Relaxed structures from a DFT study of interstitial N in CdS (P63mc)

They can include metastable forms and reference structures, such as a clean host or a free molecule. Learned potentials proposed many of the starting structures, and made any amorphous part.

A periodic cell (Cd24NS24, charge -3), relaxed in r2SCAN+rVV10:
49
Lattice="8.2872 0 -6.7361 -4.1436 7.1769 -6.7361 4.1436 7.1769 6.7361" pbc="T T T"
N 4.133 7.168 -11.86
Cd 4.144 5.223 -10.424
Cd 2.449 8.161 -10.417
Cd 5.853 8.163 -10.409
S 4.116 4.849 -7.723
S 6.164 8.309 -7.712
S 2.147 8.357 -7.724
Cd 1.984 5.949 -6.885
Cd 6.272 5.913 -6.871
Cd 4.163 9.646 -6.868
Cd 4.116 2.494 -6.826
Cd 0.104 9.531 -6.829
Cd 8.203 9.497 -6.825
Cd 8.299 1.976 -6.383
Cd -2.436 6.165 -6.377
Cd 6.544 13.367 -6.363
S 4.333 2.323 -4.286
S 2.231 5.868 -4.288
S 6.267 6.16 -4.274
S -0.145 9.456 -4.289
S 3.979 9.503 -4.274
S 8.268 9.774 -4.285
S 8.308 2.904 -3.942
S -1.62 5.741 -3.933
S 5.761 12.903 -3.914
Cd 4.347 4.723 -3.458
Cd 1.924 8.245 -3.461
Cd 6.192 8.57 -3.457
Cd 0.381 4.548 -3.144
Cd 8.354 5.23 -3.144
Cd 3.726 11.766 -3.136
S 2.167 1.215 -0.928
S 4.214 4.791 -0.898
S 2.035 8.299 -0.898
S 6.163 8.427 -0.893
S 10.281 8.433 -0.927
S -0.039 11.867 -0.928
S 0.064 4.524 -0.646
S 8.471 4.965 -0.644
S 3.876 12.019 -0.636
Cd 2.068 5.897 -0.027
Cd 6.281 6.014 -0.028
Cd 4.068 9.594 -0.022
S 6.028 5.916 2.488
S 2.12 6.196 2.484
S 4.305 9.458 2.494
Cd 3.964 4.668 3.312
Cd 6.416 8.278 3.309
Cd 2.068 8.606 3.315

A periodic cell (Cd24NS24, charge -1), relaxed in r2SCAN+rVV10:
49
Lattice="8.2872 0 -6.7361 -4.1436 7.1769 -6.7361 4.1436 7.1769 6.7361" pbc="T T T"
Cd 4.037 4.988 -10.017
N 5.717 6.355 -9.884
Cd 5.918 8.552 -9.929
Cd 6.178 6.051 -7.603
S 4.005 4.731 -7.465
S 1.991 8.381 -7.55
S 6.181 8.596 -7.396
Cd 8.216 2.371 -6.736
Cd 2.016 6.005 -6.661
Cd 4.018 9.623 -6.672
Cd 8.302 9.665 -6.628
S 6.252 6.083 -4.53
S -1.356 6.03 -4.338
S 4.081 2.422 -4.177
S 8.103 2.522 -4.222
S 2.226 6.002 -4.153
S -0.182 9.567 -4.159
S 6.083 13.192 -4.249
S 4.026 9.541 -4.147
S 8.27 9.746 -4.115
Cd 4.363 4.864 -3.456
Cd 6.202 8.362 -3.494
Cd 6.133 1.201 -3.357
Cd 0.345 4.511 -3.362
Cd 8.166 4.937 -3.442
Cd 1.89 8.365 -3.354
Cd 10.301 8.43 -3.391
Cd 4.098 11.923 -3.365
S 0.058 4.731 -0.879
S 4.128 4.763 -0.884
S 8.208 4.804 -0.89
S 6.18 8.331 -0.921
S 10.291 8.378 -0.853
S 2.006 1.171 -0.812
S 1.997 8.392 -0.813
S 4.144 11.945 -0.845
S -0.039 12.023 -0.823
Cd 4.132 9.542 -0.078
Cd 4.051 2.392 0.04
Cd 2.074 5.984 -0.019
Cd 6.154 5.982 -0.002
Cd 10.272 5.982 -0.044
Cd 8.206 9.528 0.022
Cd 2.057 13.108 0.027
S 6.169 5.929 2.529
S 2.042 6.025 2.523
S 4.181 9.388 2.458
Cd 4.077 4.776 3.371
Cd 6.241 8.293 3.406

A periodic cell (Cd24NS24, charge +1, atomic moments summing to 1.3 μB), relaxed in r2SCAN+rVV10:
49
Lattice="8.2872 0 -6.7361 -4.1436 7.1769 -6.7361 4.1436 7.1769 6.7361" pbc="T T T"
Cd 4.598 4.557 -9.949
S 2.112 8.403 -7.713
S 6.247 8.391 -7.588
S 4.216 4.802 -7.506
Cd 2.093 6.028 -6.856
Cd 4.163 9.577 -6.809
Cd -2.084 6.006 -6.743
Cd 6.299 6.02 -6.719
N 6.301 13.826 -4.7
S 8.432 2.489 -4.265
S 2.121 6.001 -4.317
S 4.165 9.504 -4.268
S 8.343 9.526 -4.261
S 4.126 2.45 -4.232
S -1.987 6.028 -4.218
S 6.271 6.005 -4.198
S 0.071 9.588 -4.248
S 6.244 12.688 -3.607
Cd 6.296 1.495 -3.502
Cd 0.1 4.813 -3.418
Cd 4.171 4.845 -3.412
Cd 8.346 4.849 -3.359
Cd 2.091 8.332 -3.393
Cd -1.989 8.417 -3.372
Cd 6.261 8.39 -3.374
Cd 2.115 1.203 -3.348
Cd 3.746 11.716 -3.236
S 0.048 4.84 -0.889
S 4.172 4.794 -0.881
S 2.097 8.392 -0.868
S 6.242 8.382 -0.856
S 10.403 8.521 -0.923
S 0.006 11.998 -0.856
S 2.121 1.205 -0.835
S 8.352 4.822 -0.82
S 4.129 11.941 -0.786
Cd 10.399 6.139 -0.197
Cd 4.207 2.403 -0.052
Cd 0.072 2.459 -0.064
Cd 6.24 5.979 -0.071
Cd 0.026 9.599 -0.063
Cd 2.119 6 -0.036
Cd 4.171 9.531 0.007
Cd 8.293 9.564 -0.011
S 2.12 5.999 2.496
S 6.207 6.017 2.479
S 4.215 9.594 2.523
Cd 4.154 4.789 3.332
Cd 2.159 8.374 3.289

A periodic cell (Cd24NS24, charge +3), relaxed in r2SCAN+rVV10:
49
Lattice="8.2872 0 -6.7361 -4.1436 7.1769 -6.7361 4.1436 7.1769 6.7361" pbc="T T T"
Cd 1.925 8.2 -10.011
S 6.131 8.441 -7.588
Cd 7.671 2.644 -7.518
S 4.193 4.752 -7.546
S 2.014 8.315 -7.549
Cd 8.233 9.588 -6.778
Cd 2.13 5.917 -6.723
Cd 6.173 6.082 -6.712
Cd 4.056 9.532 -6.684
Cd 6.176 13.078 -6.705
Cd 0.163 9.604 -6.507
N -3.069 8.988 -5.006
S 7.942 2.571 -4.732
S 4.267 2.387 -4.306
S 8.272 9.532 -4.253
S 6.295 5.935 -4.193
S 2.209 6.005 -4.217
S 4.255 9.54 -4.186
S 6.345 13.12 -4.205
S -1.995 5.857 -4.135
S 0.214 9.539 -4.047
Cd 0.185 4.804 -3.455
Cd 4.22 4.75 -3.412
Cd 4.27 11.907 -3.387
Cd 8.377 4.929 -3.268
Cd 6.276 8.321 -3.304
Cd 8.358 11.86 -3.321
Cd 0.124 11.951 -3.308
Cd -1.7 8.163 -3.249
Cd 2.287 8.33 -3.237
S 10.086 8.154 -1.092
S 4.093 4.621 -0.893
S -0.026 5 -0.934
S 8.249 4.717 -0.81
S 6.084 8.309 -0.756
S 0.005 12.02 -0.814
S 4.165 12.011 -0.849
S 2.052 8.367 -0.731
Cd 2.137 5.943 -0.051
Cd 6.137 5.872 -0.058
Cd 8.201 9.524 -0.134
Cd 4.073 9.637 0.042
Cd 2.092 12.926 0.137
S 1.562 1.489 0.203
S 2.182 5.779 2.457
S 6.322 5.884 2.505
S 4.15 9.531 2.648
Cd 6.287 8.325 2.691
Cd 2.005 8.204 3.084

A periodic cell (Cd24NS24, charge -2, atomic moments summing to 0.7 μB), relaxed in r2SCAN+rVV10:
49
Lattice="8.2872 0 -6.7361 -4.1436 7.1769 -6.7361 4.1436 7.1769 6.7361" pbc="T T T"
N 4.233 7.166 -11.849
Cd 5.918 8.233 -10.353
Cd 4.115 5.123 -10.322
Cd 2.384 8.208 -10.29
S 4.119 4.826 -7.688
S 6.176 8.324 -7.706
S 2.156 8.361 -7.665
Cd 4.145 2.46 -6.796
Cd 6.255 5.934 -6.848
Cd 2.002 5.951 -6.847
Cd 8.227 9.483 -6.787
Cd 0.105 9.558 -6.816
Cd 4.182 9.654 -6.836
Cd 8.37 2.043 -6.461
Cd -2.344 6.13 -6.518
Cd 6.587 13.324 -6.397
S 4.306 2.344 -4.261
S 2.162 5.9 -4.267
S 6.212 6.149 -4.271
S -0.133 9.479 -4.279
S 4.009 9.53 -4.258
S 8.283 9.726 -4.247
S 8.248 2.833 -4.019
S -1.752 5.78 -4.044
S 5.819 12.98 -3.966
Cd 4.272 4.742 -3.442
Cd 1.947 8.288 -3.44
Cd 6.193 8.546 -3.426
Cd 0.274 4.577 -3.22
Cd 8.27 5.167 -3.173
Cd 3.771 11.817 -3.191
S 2.191 1.217 -0.947
S 4.202 4.8 -0.888
S 2.042 8.301 -0.888
S 6.193 8.415 -0.875
S 10.344 8.404 -0.863
S -0.005 11.85 -0.92
S 0.033 4.571 -0.718
S 8.474 4.948 -0.678
S 3.942 11.994 -0.688
Cd 2.053 5.898 -0.038
Cd 6.287 5.998 -0.035
Cd 4.083 9.571 -0.033
S 6.034 5.934 2.485
S 2.061 6.13 2.488
S 4.251 9.464 2.492
Cd 3.973 4.695 3.31
Cd 6.376 8.31 3.28
Cd 2.068 8.518 3.353

A periodic cell (Cd24NS24, atomic moments summing to 0.7 μB), relaxed in r2SCAN+rVV10:
49
Lattice="8.2872 0 -6.7361 -4.1436 7.1769 -6.7361 4.1436 7.1769 6.7361" pbc="T T T"
Cd 4.475 4.557 -9.975
S 2.105 8.505 -7.731
S 6.255 8.388 -7.607
S 4.271 4.781 -7.486
Cd 2.076 6.045 -7.144
Cd 4.177 9.592 -6.82
Cd 4.175 2.383 -6.727
Cd 6.332 6.018 -6.722
S 2.083 5.989 -4.479
N 6.289 13.879 -4.527
S 8.458 2.562 -4.272
S 4.147 9.416 -4.288
S 8.377 9.486 -4.273
S 0.055 9.601 -4.256
S 4.118 2.488 -4.218
S -2.038 6.008 -4.213
S 6.289 5.998 -4.195
Cd 6.322 1.495 -3.544
Cd 0.097 4.818 -3.489
Cd 4.119 4.898 -3.471
Cd 2.047 8.267 -3.451
Cd 2.147 1.179 -3.365
Cd -2.014 8.41 -3.401
Cd 6.275 8.394 -3.386
Cd 0.036 11.973 -3.364
Cd 8.384 4.894 -3.313
Cd 3.885 11.668 -3.298
S 6.221 12.745 -3.332
S 0.067 4.841 -0.941
S 4.162 4.829 -0.921
S 2.09 8.375 -0.915
S 6.255 8.383 -0.856
S 10.419 8.469 -0.87
S 2.116 1.198 -0.84
S 8.377 4.849 -0.784
S 4.059 11.895 -0.785
S -0.051 12.002 -0.826
Cd 4.185 2.439 -0.064
Cd 0.071 2.474 -0.068
Cd 6.236 5.975 -0.06
Cd 0.039 9.594 -0.077
Cd 2.112 6.004 -0.036
Cd 4.161 9.506 0.006
Cd 2.026 13.165 -0.009
Cd 10.387 6.126 0.1
S 2.156 6.009 2.489
S 6.252 5.975 2.496
S 4.221 9.564 2.527
Cd 2.175 8.362 3.355

A periodic cell (Cd24NS24, charge +2, atomic moments summing to 0.7 μB), relaxed in r2SCAN+rVV10:
49
Lattice="8.2872 0 -6.7361 -4.1436 7.1769 -6.7361 4.1436 7.1769 6.7361" pbc="T T T"
Cd 2.031 8.232 -10.066
S 4.144 4.773 -7.551
S 1.98 8.356 -7.576
S 6.132 8.428 -7.564
Cd 7.721 2.647 -7.338
Cd 2.077 5.964 -6.75
Cd 8.244 9.576 -6.774
Cd 6.159 6.053 -6.72
Cd 4.04 9.549 -6.709
Cd 6.187 13.078 -6.726
Cd -2.106 5.899 -6.579
Cd 0.053 9.589 -6.532
N -2.972 8.912 -4.911
S 7.991 2.513 -4.665
S 4.258 2.373 -4.285
S 6.274 5.945 -4.199
S 2.204 5.993 -4.234
S 8.277 9.533 -4.249
S 4.259 9.559 -4.2
S 6.303 13.102 -4.214
S -1.987 5.813 -4.101
S 0.24 9.543 -4.053
Cd 0.193 4.771 -3.453
Cd 4.211 4.742 -3.405
Cd 8.358 4.823 -3.367
Cd 4.236 11.925 -3.356
Cd 2.298 8.323 -3.266
Cd 6.272 8.323 -3.325
Cd 0.095 11.945 -3.309
Cd 8.33 11.871 -3.328
Cd -1.662 8.138 -3.224
S 10.122 8.191 -1.053
S 4.114 4.657 -0.885
S 8.275 4.722 -0.873
S -0.027 4.996 -0.941
S 2.052 8.349 -0.759
S 6.102 8.331 -0.77
S 0.014 11.994 -0.807
S 4.098 12.038 -0.829
Cd 6.178 5.876 -0.093
Cd 8.218 9.546 -0.109
Cd 2.131 5.933 -0.034
Cd 4.06 9.646 0.002
S 1.633 1.448 0.228
S 2.167 5.823 2.476
S 6.298 5.87 2.474
Cd 6.278 8.311 2.634
S 4.145 9.523 2.591
Cd 2.015 8.233 3.143

A periodic cell (Cd24NS24, charge +3), relaxed in r2SCAN+rVV10:
49
Lattice="8.2872 0 -6.7361 -4.1436 7.1769 -6.7361 4.1436 7.1769 6.7361" pbc="T T T"
Cd 4.096 4.868 -10.065
Cd 2.122 8.364 -10.114
Cd 6.159 8.432 -9.929
S 1.933 8.563 -7.547
S 4.095 4.946 -7.385
S 6.139 8.457 -7.417
Cd 1.826 6.11 -6.859
Cd 6.406 6.077 -6.764
Cd 6.175 13.092 -6.65
Cd 8.158 2.408 -6.612
Cd 8.279 9.533 -6.596
Cd 4.057 9.609 -6.604
Cd -0.195 9.014 -6.276
Cd 4.004 5.031 -4.652
S 1.865 6.171 -4.285
S 6.248 5.995 -4.182
S 8.27 2.449 -4.104
S -2.125 6.059 -4.061
S 4.085 9.625 -4.11
S 6.128 13.182 -4.109
S -0.026 9.646 -3.951
S 8.284 9.617 -4.025
S 4.122 2.688 -3.624
Cd -0.053 4.797 -3.374
Cd 6.149 8.39 -3.432
Cd 8.348 4.838 -3.338
Cd 4.07 11.981 -3.259
Cd 1.978 1.269 -3.16
Cd 2.077 8.447 -3.194
S 4.878 3.931 -1.832
N 3.877 4.594 -0.979
S 6.093 8.423 -0.857
S 0.029 4.718 -0.846
S 8.221 4.787 -0.807
S 10.313 8.315 -0.776
S -0.086 11.896 -0.757
S 3.983 11.962 -0.756
S 1.909 1.135 -0.67
S 2.052 8.292 -0.696
Cd 8.242 9.633 -0.64
Cd 2.08 5.879 -0.027
Cd 4.06 9.593 0.092
Cd 6.602 6.296 0.249
Cd 1.905 13.081 0.157
S 2.094 5.994 2.487
S 4.146 9.594 2.596
S 6.2 6.1 2.657
Cd 2.102 8.354 3.384
Cd 4.116 4.896 3.466

A periodic cell (Cd24NS24, charge +3), relaxed in r2SCAN+rVV10:
49
Lattice="8.2872 0 -6.7361 -4.1436 7.1769 -6.7361 4.1436 7.1769 6.7361" pbc="T T T"
Cd 2.089 8.353 -10.14
Cd 4.134 4.839 -9.998
S 2.234 8.319 -7.629
S 4.17 4.708 -7.471
N 6.553 8.301 -7.019
S 6.286 6.872 -6.874
Cd 0.186 9.57 -6.799
Cd 2.102 5.95 -6.671
Cd 3.935 9.836 -6.678
Cd 6.127 3.811 -5.966
S 6.237 6.024 -4.461
S 4.268 2.522 -4.365
S 8.193 2.561 -4.375
S -2.125 6.05 -4.189
S 2.023 6.086 -4.159
S 4.15 9.619 -4.235
S 0.06 9.698 -4.247
S 6.248 13.167 -4.199
S 8.324 9.626 -4.121
Cd -2.07 8.503 -4.018
Cd 2.171 1.262 -3.475
Cd 6.226 8.436 -3.478
Cd 4.063 4.893 -3.374
Cd 8.406 4.938 -3.42
Cd -0.043 4.912 -3.32
Cd 2.079 8.463 -3.335
Cd 4.183 12.002 -3.336
S 5.912 8.219 -0.98
S 2.283 1.135 -0.912
S 4.083 4.766 -0.877
S 8.334 4.912 -0.915
S -0.05 12.038 -0.866
S 1.961 8.415 -0.821
S 10.336 8.558 -0.778
S 4.189 11.956 -0.815
S -0.178 4.929 -0.739
Cd 0.258 2.34 -0.281
Cd 7.891 9.399 -0.226
Cd 6.167 5.905 -0.004
Cd 2.049 6.026 -0.004
Cd 10.385 6.128 0.027
Cd 2.089 13.08 -0.027
Cd 4.025 9.598 0.055
Cd 0.076 9.757 0.112
S 6.301 6.041 2.499
S 2.152 6.117 2.514
S 4.225 9.691 2.594
Cd 4.209 4.912 3.339
Cd 2.158 8.477 3.391

A periodic cell (Cd24NS24, charge +1, atomic moments summing to 1.3 μB), relaxed in r2SCAN+rVV10:
49
Lattice="8.2872 0 -6.7361 -4.1436 7.1769 -6.7361 4.1436 7.1769 6.7361" pbc="T T T"
Cd 4.086 4.796 -10.051
Cd 2.164 8.394 -10.039
Cd 6.202 8.402 -10.042
S 4.108 4.768 -7.526
S 2.046 8.346 -7.509
S 6.178 8.348 -7.514
Cd 4.127 2.4 -6.674
Cd 8.265 2.397 -6.71
Cd 2.044 5.948 -6.696
Cd 6.155 5.969 -6.664
Cd 4.114 9.545 -6.684
Cd -0.01 9.558 -6.673
Cd 8.242 9.573 -6.749
Cd 6.176 13.127 -6.685
S 8.321 2.437 -4.176
S 1.972 5.885 -4.16
S -2.156 6.022 -4.159
S -0.028 9.59 -4.152
S 8.24 9.614 -4.216
S 6.193 13.187 -4.157
S 4.234 2.411 -4.147
S 6.18 5.924 -4.141
S 4.117 9.504 -4.135
Cd 2.001 8.298 -3.41
Cd 6.24 8.318 -3.422
Cd 4.164 11.918 -3.4
Cd 4.078 4.794 -3.29
Cd 8.313 4.816 -3.334
Cd -0.025 11.979 -3.319
Cd 2.491 0.934 -3.181
Cd -0.149 4.93 -3.173
Cd 10.183 8.431 -3.206
S 1.992 8.331 -0.859
S 6.277 8.324 -0.871
S 4.1 11.997 -0.85
S 2.056 1.176 -0.758
S 4.097 4.769 -0.768
S 8.274 4.751 -0.797
S -0.039 11.962 -0.799
S -0.014 4.808 -0.688
S 10.336 8.359 -0.721
Cd 4.123 9.538 -0.58
Cd 6.194 5.943 -0.02
Cd 2.077 5.994 0.099
Cd 2.019 13.122 0.055
S 4.725 9.348 2.094
S 6.219 5.899 2.521
S 2.087 6.086 2.619
N 3.606 9.89 3.064

A periodic cell (Cd24NS24, charge +1, atomic moments summing to 1.3 μB), relaxed in r2SCAN+rVV10:
49
Lattice="8.2872 0 -6.7361 -4.1436 7.1769 -6.7361 4.1436 7.1769 6.7361" pbc="T T T"
Cd 4.146 4.847 -10.109
Cd 2.032 8.313 -10.103
S 4.132 4.814 -7.58
S 2.052 8.42 -7.577
S 6.22 8.398 -7.564
Cd 4.16 2.422 -6.762
Cd 2.075 6.027 -6.751
Cd 6.205 5.996 -6.774
Cd -2.035 6.028 -6.709
Cd 4.141 9.55 -6.726
Cd 8.256 9.603 -6.71
S 6.224 13.156 -4.27
S 8.26 2.295 -4.231
S 4.183 2.431 -4.224
S -2.056 6.008 -4.188
S 2.071 5.987 -4.215
S 6.189 6.03 -4.23
S 0.022 9.523 -4.24
S 4.193 9.593 -4.208
S 8.263 9.637 -4.201
Cd 2.133 8.375 -3.461
Cd 2.129 1.251 -3.353
Cd 0.001 4.818 -3.36
Cd 4.128 4.811 -3.377
Cd 4.193 11.977 -3.387
Cd -2.057 8.383 -3.348
Cd 6.249 8.402 -3.34
Cd 7.883 4.54 -3.228
Cd 0.42 11.75 -3.204
S 10.362 8.392 -0.919
S 2.075 8.582 -0.934
S 4.153 12.025 -0.862
S 2.066 1.225 -0.833
S 0.011 4.821 -0.816
S 8.246 4.786 -0.785
S 4.1 4.854 -0.828
S 6.23 8.396 -0.82
S 0.012 12.011 -0.776
Cd 2.043 6.195 -0.28
Cd 10.333 6.021 -0.064
Cd -0.003 2.414 -0.031
Cd 4.12 2.451 -0.037
Cd 6.176 6.018 0.003
Cd 4.187 9.644 -0.032
N 1.972 6.681 2.028
S 6.268 6.042 2.53
S 4.226 9.62 2.498
S 2.075 5.243 2.665
Cd 2.111 8.604 3.321

A periodic cell (Cd24NS24, atomic moments summing to 0.7 μB), relaxed in r2SCAN+rVV10:
49
Lattice="8.2872 0 -6.7361 -4.1436 7.1769 -6.7361 4.1436 7.1769 6.7361" pbc="T T T"
Cd 4.122 4.892 -10.059
S 6.066 8.334 -7.624
S 2.033 8.378 -7.577
S 4.111 4.804 -7.532
Cd 8.199 2.249 -6.814
Cd 4.293 2.378 -6.813
Cd -2.054 5.97 -6.732
Cd 6.204 5.979 -6.723
Cd -0.007 9.542 -6.673
Cd 4.061 9.573 -6.718
Cd 2.105 6.04 -6.625
Cd 7.884 9.69 -6.595
S 4.186 2.404 -4.262
S 8.286 2.376 -4.274
S 6.247 13.235 -4.304
S -2.061 5.991 -4.202
S 6.222 5.989 -4.191
S 4.226 9.636 -4.212
S 2.091 6.038 -4.098
S 0.078 9.52 -4.139
S 8.2 9.663 -4.097
Cd 2.121 1.222 -3.377
Cd 6.231 1.221 -3.365
Cd 0.005 4.785 -3.395
Cd 4.156 4.764 -3.376
Cd -2.065 8.394 -3.42
Cd 4.224 12.031 -3.403
Cd 8.225 4.721 -3.318
Cd 2.199 8.431 -3.276
Cd 6.205 8.352 -3.301
Cd 0.056 11.91 -3.329
N 2.715 8.719 -1.151
S 10.361 8.335 -1.134
S -0.121 4.661 -0.868
S 4.209 12.097 -0.868
S 2.083 1.192 -0.836
S 4.136 4.753 -0.824
S 8.244 4.774 -0.8
S 6.35 8.319 -0.797
S 0.009 11.956 -0.802
Cd 10.331 6.046 -0.12
Cd 4.397 9.718 -0.093
S 1.68 8.148 0.005
Cd 1.971 5.568 0.124
Cd 6.175 5.964 0.063
S 4.252 9.614 2.432
S 2.067 5.828 2.634
S 6.225 5.987 2.586
Cd 2.095 8.372 2.912

A periodic cell (Cd24NS24, atomic moments summing to 0.7 μB), relaxed in r2SCAN+rVV10:
49
Lattice="8.2872 0 -6.7361 -4.1436 7.1769 -6.7361 4.1436 7.1769 6.7361" pbc="T T T"
Cd 4.178 4.857 -10.124
Cd 2.415 8.568 -10.004
S 4.183 4.815 -7.575
S 2.152 8.389 -7.496
S 6.234 8.391 -7.541
Cd -2.069 6.016 -6.76
Cd 2.12 5.99 -6.698
Cd 6.268 5.988 -6.73
Cd 4.192 9.639 -6.696
S 3.862 1.613 -4.642
S 8.559 2.527 -4.227
S -2.022 6.019 -4.221
S 2.217 5.955 -4.166
S 6.275 5.993 -4.208
S 0.095 9.545 -4.23
S 8.27 9.634 -4.191
S 4.181 9.707 -4.175
S 6.307 13.334 -4.146
N 4.849 2.659 -3.824
Cd 6.193 8.386 -3.467
Cd 0.073 4.871 -3.39
Cd 2.176 8.38 -3.396
Cd 10.329 8.419 -3.386
Cd 4.222 12.139 -3.367
Cd 4.26 4.7 -3.305
Cd 8.367 4.888 -3.342
Cd -1.937 8.373 -3.329
Cd -0.006 11.902 -3.349
S 2.082 1.228 -0.882
S 0.042 4.828 -0.859
S 6.123 8.334 -0.93
S 2.061 8.406 -0.858
S 10.423 8.431 -0.86
S 4.154 4.805 -0.779
S 8.328 4.849 -0.809
S -0.016 12.003 -0.812
S 4.177 12.033 -0.831
Cd 8.225 9.556 -0.344
Cd 4.13 9.624 -0.076
Cd 4.179 2.394 -0.041
Cd 0.049 2.456 0.004
Cd 2.095 6.029 0.002
Cd 6.232 5.987 0.033
Cd 0.013 9.609 0.006
Cd 10.369 6.073 0.066
S 2.145 6.042 2.533
S 4.018 9.69 2.459
S 6.18 5.946 2.557
Cd 5.88 8.335 3.367

A periodic cell (Cd24NS24, atomic moments summing to 0.7 μB), relaxed in r2SCAN+rVV10:
49
Lattice="8.2872 0 -6.7361 -4.1436 7.1769 -6.7361 4.1436 7.1769 6.7361" pbc="T T T"
Cd 2.165 8.378 -10.046
Cd 6.193 8.448 -10.036
S 4.097 4.753 -7.517
S 2.043 8.329 -7.509
S 6.191 8.355 -7.507
Cd 8.24 2.419 -6.721
Cd 2.023 5.923 -6.673
Cd 6.156 5.959 -6.676
Cd -0.039 9.536 -6.721
Cd 4.107 9.538 -6.695
Cd 8.262 9.573 -6.702
Cd 6.172 13.122 -6.674
Cd 4.083 2.386 -6.63
S 8.308 2.468 -4.175
S -2.206 6.093 -4.17
S 4.141 9.485 -4.154
S -0.024 9.579 -4.184
S 8.296 9.571 -4.179
S 4.217 2.359 -4.108
S 1.962 5.918 -4.148
S 6.154 5.91 -4.149
S 6.208 13.161 -4.144
Cd 2.017 8.318 -3.392
Cd 6.266 8.31 -3.43
Cd 4.195 11.877 -3.366
Cd 4.043 4.755 -3.31
Cd 8.312 4.857 -3.341
Cd 8.254 11.939 -3.32
Cd -0.2 4.908 -3.249
Cd 10.392 8.507 -3.186
S 6.28 8.295 -0.895
S 2.019 1.179 -0.813
S 8.271 4.744 -0.805
S 4.08 4.764 -0.778
S 2.012 8.357 -0.849
S -0.05 11.95 -0.808
S 4.076 11.997 -0.84
S -0.016 4.835 -0.719
S 10.307 8.352 -0.675
Cd 4.154 9.535 -0.397
Cd 6.181 5.93 -0.013
Cd 1.997 13.15 0.049
Cd 2.064 6.01 0.105
S 4.877 9.465 2.065
S 6.245 5.786 2.514
S 2.09 6.121 2.632
N 3.637 9.972 3.042
Cd 4.098 4.789 3.395
Cd 6.474 8.07 3.46

A periodic cell (Cd48NS48, charge -1), relaxed in r2SCAN+rVV10:
97
Lattice="0 0 13.4722 12.4308 7.1769 0 0 14.3539 0" pbc="T T T"
Cd 2.11 6.013 0.045
Cd 6.232 5.973 0.014
Cd 8.294 9.592 0.042
Cd 10.395 13.179 0.013
Cd 4.071 16.682 0.035
Cd 8.28 16.745 0.06
S 2.824 13.176 2.341
S 6.237 5.919 2.545
S 10.284 6.008 2.479
S 4.236 9.386 2.478
S 0.034 9.738 2.537
S 12.332 9.708 2.458
S 6.455 13.151 2.5
S 10.462 13.274 2.541
S 4.015 2.375 2.573
S 2.113 6.047 2.576
S 8.295 9.598 2.573
S 8.238 16.719 2.587
Cd 10.38 8.374 3.341
Cd 4.554 11.704 3.35
Cd 6.089 15.505 3.336
Cd 4.147 4.761 3.376
Cd 0.051 4.861 3.402
Cd 6.299 8.277 3.407
Cd 2.054 8.465 3.371
Cd 8.486 11.985 3.407
Cd 10.407 15.672 3.367
Cd 8.303 19.102 3.4
Cd 12.383 19.311 3.431
Cd 1.839 1.352 3.525
N 1.63 13.509 3.545
S 4.267 11.922 5.845
Cd 2.085 13.222 5.84
S 0.008 4.829 5.935
S 4.181 4.836 5.917
S 8.294 4.819 5.934
S 2.077 8.396 5.91
S 6.241 8.395 5.934
S 10.389 8.396 5.889
S 8.332 11.993 5.933
S 6.229 15.586 5.885
S 10.379 15.579 5.907
S 12.328 19.096 6.005
S 2.097 1.406 6.069
Cd 2.1 5.997 6.743
Cd 8.322 9.591 6.725
Cd 6.247 13.209 6.74
Cd 8.308 16.77 6.727
Cd 4.23 2.468 6.817
Cd 6.237 6.015 6.775
Cd 10.351 6.033 6.808
Cd 0.015 9.559 6.809
Cd 4.142 9.576 6.766
Cd 12.39 9.629 6.831
Cd 10.379 13.209 6.771
S 2.119 13.176 8.924
S 4.181 2.42 9.342
S 2.116 6.01 9.284
S 6.229 5.997 9.312
S 10.375 6.014 9.335
S 0.026 9.592 9.337
S 4.176 9.593 9.291
S 8.309 9.604 9.264
S 6.252 13.188 9.273
S 10.396 13.204 9.305
S 8.305 16.757 9.273
S 0.007 2.426 9.353
Cd 0.146 12.062 9.974
Cd 4.082 12.051 9.989
Cd 2.097 15.442 9.981
Cd 0.043 4.832 10.124
Cd 2.108 8.399 10.125
Cd 6.251 8.402 10.112
Cd 10.359 8.409 10.138
Cd 8.318 11.991 10.105
Cd 6.242 15.565 10.146
Cd 8.304 19.141 10.117
Cd 4.161 4.802 10.169
Cd 10.376 15.597 10.151
S 0.014 11.996 12.548
S 4.209 11.962 12.536
S 2.059 15.498 12.543
S 6.256 8.362 12.647
S 8.341 11.971 12.64
S 8.293 19.12 12.65
S 0.044 4.828 12.654
S 4.151 4.759 12.701
S 2.086 8.398 12.662
S 10.357 8.4 12.667
S 6.207 15.567 12.681
S 10.371 15.587 12.684
Cd 0.05 2.402 13.393
Cd 4.181 9.604 13.424
Cd 2.093 13.091 13.447
Cd 10.374 20.34 13.417
Cd 0.023 9.636 13.466
Cd 6.242 13.154 13.452
